La9Pd2Pt4 (P1)

La9Pd2Pt4 was modelled from La3Pt2 (R-3) by replacing 33.3% of the Pt by Pd in an ordered pattern.

Method
r2SCAN: meta-GGA DFT (VASP), gave the structure
PBEsol: plane-wave DFT (VASP), relaxed for itself
SevenNet-l3i5: machine-learned potential, relaxed for itself

Computing times, on virtual CPUs of a shared server
Method | k-points | One run
r2SCAN (VASP) | 4×4×4 | 4.7 min on 16 CPUs
PBEsol (VASP) | 4×4×4 | 3.6 min on 16 CPUs
SevenNet-l3i5 | n/a | under 1 s on 1 CPU
One run is the wall time to compute the 15-atom cell from scratch, at fixed geometry with those k-points, plus any analysis of its bands, orbitals and charges, which differs between methods.

The density of states is a broadened average over interpolated bands, and can be 20% or more from the value at the Fermi level itself.

Structure
The crystal is triclinic (P1). Its primitive cell in extended XYZ format, in Å:
15
Lattice="4.558 2.6009 5.7695 -4.6065 2.6347 5.7923 0.0051 -5.298 5.8093" pbc="T T T"
La 0.002 0.003 0.012
La -0.028 -0.017 13.859
La -0.011 -0.036 3.447
La -1.293 -1.964 10.292
La 2.333 -0.162 10.288
La -1.105 2.014 10.276
La 1.231 1.906 7.095
La -2.335 0.122 7.137
La 1.018 -2.081 7.096
Pt -3.642 -0.161 9.949
Pt 3.568 0.1 7.423
Pt -1.964 3.04 7.466
Pt -1.703 -3.242 7.486
Pd 1.955 -3.142 9.891
Pd 1.669 3.184 9.88

Properties
Property | r2SCAN | PBEsol | SevenNet-l3i5
Formation energy (eV/atom) | −0.948 | −0.818 | −0.892
Volume per atom (Å³) | 28.00 | 26.70 | 28.20
Bulk modulus (GPa) | n/a | n/a | 50
Density of states within 0.4 eV of E_F (states/eV per atom) | 0.94 | 0.98 | n/a

It has no band gap in r2SCAN.

Stability
At 0 K, SevenNet-l3i5 finds no imaginary vibration at the zone centre.